Relaxed structures: HfZr2O6

In HfZr2O6, every Hf atom was replaced by Si or Ge. Each began in the structure of HfZr2O6, and the atoms and the lattice relaxed within its symmetry.

HfZr2O6 (Cm), relaxed in r2SCAN+D3(BJ):
{"group": "Cm", "cell": {"a": 15.127, "b": 3.25, "c": 4.945, "beta": 90.18}, "sites": [["Hf", "2a", 0.3434, 0, 0.0013], ["O", "2a", 0.0603, 0.5, 0.6959], ["O", "2a", 0.0992, 0, 0.2068], ["O", "2a", 0.2202, 0, 0.8124], ["O", "2a", 0.2814, 0.5, 0.188], ["O", "2a", 0.4003, 0.5, 0.7944], ["O", "2a", 0.4389, 0, 0.3017], ["Zr", "2a", 0.1569, 0.5, 0.9997], ["Zr", "2a", 0.4995, 0.5, 0.5]]}

GeZr2O6 (Cm), relaxed in r2SCAN:
{"group": "Cm", "cell": {"a": 14.641, "b": 3.153, "c": 4.873, "beta": 90.48}, "sites": [["Ge", "2a", 0.341, 0, 0.9798], ["O", "2a", 0.0601, 0.5, 0.3195], ["O", "2a", 0.0995, 0, 0.8], ["O", "2a", 0.2346, 0, 0.1892], ["O", "2a", 0.2853, 0.5, 0.802], ["O", "2a", 0.3972, 0.5, 0.1791], ["O", "2a", 0.4328, 0, 0.7216], ["Zr", "2a", 0.1587, 0.5, 0.0082], ["Zr", "2a", 0.4907, 0.5, 0.5004]]}

GeZr2O6 (Cm), relaxed in PBEsol:
{"group": "Cm", "cell": {"a": 14.614, "b": 3.142, "c": 4.881, "beta": 90.45}, "sites": [["Ge", "2a", 0.3409, 0, 0.9812], ["O", "2a", 0.0603, 0.5, 0.3189], ["O", "2a", 0.0999, 0, 0.7977], ["O", "2a", 0.2332, 0, 0.1902], ["O", "2a", 0.285, 0.5, 0.8025], ["O", "2a", 0.3976, 0.5, 0.1807], ["O", "2a", 0.4336, 0, 0.7203], ["Zr", "2a", 0.1582, 0.5, 0.008], ["Zr", "2a", 0.4913, 0.5, 0.5006]]}

GeZr2O6 (Cm), relaxed in r2SCAN+D3(BJ):
{"group": "Cm", "cell": {"a": 14.631, "b": 3.148, "c": 4.839, "beta": 90.45}, "sites": [["Ge", "2a", 0.3408, 0, 0.9803], ["O", "2a", 0.0598, 0.5, 0.3181], ["O", "2a", 0.1, 0, 0.7985], ["O", "2a", 0.2346, 0, 0.1915], ["O", "2a", 0.2853, 0.5, 0.7997], ["O", "2a", 0.3966, 0.5, 0.1801], ["O", "2a", 0.4331, 0, 0.7234], ["Zr", "2a", 0.159, 0.5, 0.0077], ["Zr", "2a", 0.4906, 0.5, 0.5006]]}

GeZr2O6 (Cm), held on the lattice of HfZr2O6, relaxed in PBEsol:
{"group": "Cm", "cell": {"a": 15.039, "b": 3.239, "c": 4.989, "beta": 90.27}, "sites": [["Ge", "2a", 0.3415, 0, 0.0189], ["O", "2a", 0.06, 0.5, 0.678], ["O", "2a", 0.0989, 0, 0.1963], ["O", "2a", 0.2309, 0, 0.8273], ["O", "2a", 0.2867, 0.5, 0.1817], ["O", "2a", 0.3993, 0.5, 0.8147], ["O", "2a", 0.4328, 0, 0.2855], ["Zr", "2a", 0.1579, 0.5, 0.9964], ["Zr", "2a", 0.492, 0.5, 0.5011]]}
